Relaxed structures: BaI2

A uniaxial stress strained BaI2 along [100]. Positive strain is tensile. The atoms and the rest of the lattice relaxed, so that the only stress is the imposed one.

BaI2 (Pnma), +0.75% uniaxial strain along [100], relaxed in PBE:
{"group": "Pnma", "cell": {"a": 9.038, "b": 5.409, "c": 10.822}, "sites": [["Ba", "4c", 0.2439, 0.25, 0.6099], ["I", "4c", 0.0186, 0.25, 0.3374], ["I", "4c", 0.1409, 0.25, 0.9238]]}

BaI2 (Pnma), +1.5% uniaxial strain along [100], relaxed in PBE:
{"group": "Pnma", "cell": {"a": 9.105, "b": 5.389, "c": 10.804}, "sites": [["Ba", "4c", 0.2442, 0.25, 0.6106], ["I", "4c", 0.0191, 0.25, 0.3377], ["I", "4c", 0.1404, 0.25, 0.9242]]}

BaI2 (Pnma), +2.25% uniaxial strain along [100], relaxed in PBE:
{"group": "Pnma", "cell": {"a": 9.173, "b": 5.37, "c": 10.786}, "sites": [["Ba", "4c", 0.2444, 0.25, 0.6112], ["I", "4c", 0.0197, 0.25, 0.338], ["I", "4c", 0.14, 0.25, 0.9247]]}

BaI2 (Pnma), +2.25% uniaxial strain along [100], other dimensions held, relaxed in PBE:
{"group": "Pnma", "cell": {"a": 9.173, "b": 5.429, "c": 10.839}, "sites": [["Ba", "4c", 0.2429, 0.25, 0.6076], ["I", "4c", 0.0163, 0.25, 0.3394], ["I", "4c", 0.1397, 0.25, 0.9225]]}
